Mg3CdAg4 (Im-3m)

Mg3CdAg4 was derived from MgAg (Pm-3m) by replacing 25% of the Mg by Cd in an ordered pattern.

How was it computed?
Structure relaxed by PBEsol in the program VASP. Relaxed separately: the machine-learned potential PET-OMAD-S.

Computing times, on virtual CPUs of a shared server
Method | k-points | One run
PBEsol (VASP) | 8×8×8 | 66 s on 1 CPU
r2SCAN (VASP) | 8×8×8 | 4 min on 1 CPU
PET-OMAD-S | n/a | under 1 s on 1 CPU
One run is the wall time to compute the 8-atom cell from scratch, at fixed geometry with those k-points, plus any analysis of its bands, orbitals and charges, which differs between methods.

The thermal expansion is from quasi-harmonic theory to first order, for the perfect crystal. Against 85 measured crystals, PBEsol's mean coefficient was typically 8% off in insulators and 12% in metals, mostly too low, and one time in ten a quarter off or more. The phonons were computed in supercells, with k-meshes of their own and a smearing of 0.3 eV. The learned potential's expansion is only a rough guide: typically 10% off PBEsol's, and at times a third or more. A metal's electrons add a small part, which the learned potential leaves out. The heat capacity is that of harmonic phonons and any free electrons at the static lattice, with the work of expansion. Against 97 measured crystals, PBEsol's heat capacity was typically 1.5% off, and one time in ten 5% or more.

Where are the atoms?
The crystal is cubic (Im-3m). Its primitive cell in extended XYZ format, in Å:
8
Lattice="3.2888 3.2888 3.2888 -3.2888 3.2888 -3.2888 -3.2888 -3.2888 3.2888" pbc="T T T"
Cd 1.644 1.644 1.644
Mg -1.644 1.644 1.644
Mg -1.644 -1.644 1.644
Mg -1.644 1.644 -1.644
Ag 0 0 0
Ag -3.289 0 0
Ag 0 0 3.289
Ag 0 3.289 0

What does the calculation predict?
Method | Formation energy (eV/atom) | Volume per atom (Å³) | Mean linear thermal expansion coefficient at 300 K (10⁻⁶/K) | Heat capacity at constant pressure at 300 K (J/(K·mol of atoms))
PBEsol | −0.213 | 17.79 | 20.6 | 25.0
PET-OMAD-S | −0.206 | 17.76 | 23.0 | 25.0

It has no band gap in PBEsol.

What is known of its stability?
At 0 K, PBEsol finds no imaginary vibration at the zone centre. Its PBEsol energy of mixing from MgAg and CdAg in the Pm-3m structure is −7 meV/atom.